TaW3S8 (Pmm2)

This crystal was modelled from NbW3S8 (Pmm2) by replacing Nb by Ta.

We optimised the atoms and lattice with plane-wave PBE+D3(BJ) in VASP, keeping the symmetry.

Computing times, on virtual CPUs of a shared server
Method | k-points | One run
PBE+D3(BJ) (VASP) | 9×3×5 | 2.8 min on 2 CPUs
One run is the wall time to compute the 12-atom cell from scratch, at fixed geometry with those k-points, plus any analysis of its bands, orbitals and charges, which differs between methods.

The density of states is a broadened average over interpolated bands, and can be 20% or more from the value at the Fermi level itself. The orbitals' densities at the program's own Fermi level add up to more than the PBE+D3(BJ) density of states. Two such values in three are over 10% too low, and some by half. The formation energy's elemental references include the S8 molecule.

The crystal is orthorhombic, Pmm2 (No. 25), with a = 3.191 Å, b = 12.005 Å, c = 5.534 Å. Its sites are S 2h (1/2, 0.1298, 0.833), 2g (0, 0.1299, 0.334), 2g (0, 0.3675, 0.663), 2h (1/2, 0.3696, 0.171); Ta 1d (1/2, 1/2, 0.831); W 1b (0, 1/2, 0.335), 1a (0, 0, 0.667), 1c (1/2, 0, 0.167).

Property | PBE+D3(BJ)
Formation energy (eV/atom) | −0.994
Volume per atom (Å³) | 17.67
Density of states within 0.4 eV of E_F (states/eV per atom) | 0.22

It has no band gap in PBE+D3(BJ), and the states at the Fermi level are mainly W d, Ta d and S p.